Relaxed structures: Pt3SSe5

In Pt3SSe5, one Se atom in 15 (site 5 of 5) was replaced by P, As or Sb. All runs used one cell of 27 atoms, in which the atoms and the lattice relaxed.

Pt3SSe5 (Cm), relaxed in r2SCAN+D3(BJ) (VASP):
{"group": "Cm", "cell": {"a": 12.331, "b": 3.695, "c": 8.298, "beta": 98.33}, "sites": [["Pt", "2a", 0.0026, 0, 0.0021], ["Pt", "2a", 0.1659, 0.5, 0.3298], ["Pt", "2a", 0.3289, 0, 0.671], ["S", "2a", 0.0377, 0, 0.2939], ["Se", "2a", 0.1413, 0.5, 0.024], ["Se", "2a", 0.1895, 0.5, 0.6364], ["Se", "2a", 0.3037, 0, 0.3664], ["Se", "2a", 0.3631, 0, 0.9785], ["Se", "2a", 0.4673, 0.5, 0.698]]}

P substituting for Se (site 5 of 5) in Pt3SSe5 (Cm), 1 in 15, relaxed in r2SCAN+D3(BJ) (VASP):
27
Lattice="5.9702 -5.5563 0.3568 -5.9702 -5.5563 -0.3568 1.3228 0 -8.0693" pbc="T T T"
Se 2.977 -9.261 -7.798
Se 2.953 -5.556 -7.794
Se 2.977 -1.852 -7.798
Se -4.679 -5.556 -5.948
Pt -3.02 -7.382 -5.642
Se 1.213 -7.368 -5.589
Pt -3.02 -3.731 -5.642
Se 1.213 -3.744 -5.589
Pt 2.905 -5.556 -5.285
P -1.526 -5.556 -5.235
Se 4.576 -7.417 -4.947
Se 4.576 -3.696 -4.947
Se -3.147 -7.393 -3.163
Se -3.147 -3.72 -3.163
Pt -1.522 -9.259 -2.791
Pt -1.511 -5.556 -2.828
Se 2.806 -5.556 -2.788
Pt -1.522 -1.854 -2.791
S 0 -7.405 -2.43
S 0 -3.707 -2.43
S 5.965 -5.556 -2.071
Se -1.678 -9.263 -0.291
Se -1.678 -1.85 -0.291
Se -1.698 -5.556 -0.235
Pt -0.032 -7.404 -0.016
Pt -0.032 -3.708 -0.016
Pt 5.957 -5.556 0.331

P substituting for Se (site 5 of 5) in Pt3SSe5 (Cm), 1 in 15, relaxed in rev-vdW-DF2 (Quantum ESPRESSO):
27
Lattice="5.8902 -5.6093 0.4404 -5.8902 -5.6093 -0.4404 1.192 0 -8.0672" pbc="T T T"
Se 2.858 -9.349 -7.782
Se 2.838 -5.609 -7.782
Se 2.858 -1.869 -7.782
Se -4.731 -5.609 -6.013
Pt -3.064 -7.451 -5.692
Pt -3.064 -3.767 -5.692
Se 1.086 -7.44 -5.575
Se 1.086 -3.779 -5.575
P -1.551 -5.609 -5.287
Pt 2.784 -5.609 -5.252
Se 4.46 -7.489 -4.911
Se 4.46 -3.729 -4.911
Se -3.172 -7.464 -3.19
Se -3.172 -3.755 -3.19
Pt -1.526 -5.609 -2.856
Pt -1.534 -9.346 -2.819
Pt -1.534 -1.872 -2.819
Se 2.704 -5.609 -2.731
S -0.007 -7.473 -2.453
S -0.007 -3.745 -2.453
S 5.882 -5.609 -2.009
Se -1.684 -9.351 -0.299
Se -1.684 -1.867 -0.299
Se -1.701 -5.609 -0.246
Pt -0.027 -7.474 -0.021
Pt -0.027 -3.744 -0.021
Pt 5.881 -5.609 0.413

As substituting for Se (site 5 of 5) in Pt3SSe5 (Cm), 1 in 15, relaxed in r2SCAN+D3(BJ) (VASP):
27
Lattice="5.9774 -5.5679 0.3574 -5.9774 -5.5679 -0.3574 1.325 0 -8.0882" pbc="T T T"
Se 2.966 -9.268 -7.82
Se 2.936 -5.568 -7.8
Se 2.966 -1.868 -7.82
Se -4.655 -5.568 -5.965
Pt -3.028 -7.426 -5.672
Pt -3.028 -3.71 -5.672
Se 1.191 -7.378 -5.595
Se 1.191 -3.758 -5.595
As -1.388 -5.568 -5.319
Pt 2.888 -5.568 -5.289
Se 4.569 -7.415 -4.956
Se 4.569 -3.721 -4.956
Se -3.129 -7.398 -3.189
Se -3.129 -3.738 -3.189
Pt -1.524 -9.279 -2.797
Pt -1.492 -5.568 -2.809
Se 2.81 -5.568 -2.79
Pt -1.524 -1.857 -2.797
S -0.001 -7.424 -2.414
S -0.001 -3.712 -2.414
S 5.965 -5.568 -2.07
Se -1.685 -9.287 -0.294
Se -1.685 -1.849 -0.294
Se -1.719 -5.568 -0.221
Pt -0.051 -7.418 -0.005
Pt -0.051 -3.718 -0.005
Pt 5.962 -5.568 0.332

As substituting for Se (site 5 of 5) in Pt3SSe5 (Cm), 1 in 15, relaxed in rev-vdW-DF2 (Quantum ESPRESSO):
27
Lattice="5.9079 -5.6215 0.4374 -5.9079 -5.6215 -0.4374 1.2014 0 -8.0902" pbc="T T T"
Se 2.855 -9.359 -7.808
Se 2.834 -5.622 -7.797
Se 2.855 -1.884 -7.808
Se -4.712 -5.622 -6.03
Pt -3.08 -7.5 -5.721
Pt -3.08 -3.743 -5.721
Se 1.075 -7.447 -5.587
Se 1.075 -3.796 -5.587
As -1.417 -5.622 -5.37
Pt 2.782 -5.622 -5.263
Se 4.464 -7.491 -4.924
Se 4.464 -3.752 -4.924
Se -3.158 -7.471 -3.215
Se -3.158 -3.772 -3.215
Pt -1.538 -9.368 -2.824
Pt -1.512 -5.622 -2.831
Pt -1.538 -1.875 -2.824
Se 2.718 -5.622 -2.739
S -0.01 -7.492 -2.439
S -0.01 -3.751 -2.439
S 5.891 -5.622 -2.012
Se -1.69 -9.376 -0.302
Se -1.69 -1.867 -0.302
Se -1.721 -5.622 -0.229
Pt -0.042 -7.489 -0.012
Pt -0.042 -3.754 -0.012
Pt 5.896 -5.622 0.41

Sb substituting for Se (site 5 of 5) in Pt3SSe5 (Cm), 1 in 15, relaxed in r2SCAN+D3(BJ) (VASP):
27
Lattice="6.0623 -5.5786 0.3239 -6.0623 -5.5786 -0.3239 1.3911 0 -8.1316" pbc="T T T"
Pt 1.306 -7.431 -8.116
Pt 1.306 -3.726 -8.116
Se 3.014 -9.266 -7.886
Se 3.014 -1.891 -7.886
Se 2.977 -5.579 -7.835
Se -4.628 -5.579 -5.972
Pt -3.018 -7.464 -5.708
Pt -3.018 -3.693 -5.708
Se 1.226 -7.39 -5.615
Se 1.226 -3.768 -5.615
Sb -1.184 -5.579 -5.444
Pt 2.932 -5.579 -5.315
Se 4.641 -7.397 -4.994
Se 4.641 -3.76 -4.994
Se -3.113 -7.396 -3.218
Se -3.113 -3.761 -3.218
Pt -1.539 -9.3 -2.793
Pt -1.462 -5.579 -2.802
Se 2.874 -5.579 -2.813
Pt -1.539 -1.857 -2.793
S -0.006 -7.448 -2.386
S -0.006 -3.709 -2.386
S 6.028 -5.579 -2.096
Se -1.709 -9.314 -0.284
Se -1.709 -1.843 -0.284
Se -1.763 -5.579 -0.19
Pt 6.039 -5.579 0.301

Sb substituting for Se (site 5 of 5) in Pt3SSe5 (Cm), 1 in 15, relaxed in rev-vdW-DF2 (Quantum ESPRESSO):
27
Lattice="5.9881 -5.6355 0.4038 -5.9881 -5.6355 -0.4038 1.2674 0 -8.1407" pbc="T T T"
Pt 1.203 -7.507 -8.141
Pt 1.203 -3.764 -8.141
Se 2.908 -9.37 -7.871
Se 2.908 -1.901 -7.871
Se 2.891 -5.636 -7.849
Se -4.703 -5.636 -6.043
Pt -3.082 -7.54 -5.751
Pt -3.082 -3.731 -5.751
Se 1.128 -7.464 -5.625
Se 1.128 -3.807 -5.625
Sb -1.251 -5.636 -5.472
Pt 2.839 -5.636 -5.302
Se 4.536 -7.49 -4.966
Se 4.536 -3.781 -4.966
Se -3.153 -7.483 -3.235
Se -3.153 -3.788 -3.235
Pt -1.551 -9.393 -2.823
Pt -1.498 -5.636 -2.818
Se 2.784 -5.636 -2.77
Pt -1.551 -1.878 -2.823
S -0.017 -7.517 -2.42
S -0.017 -3.754 -2.42
S 5.952 -5.636 -2.039
Se -1.712 -9.405 -0.293
Se -1.712 -1.866 -0.293
Se -1.747 -5.636 -0.212
Pt 5.967 -5.636 0.38
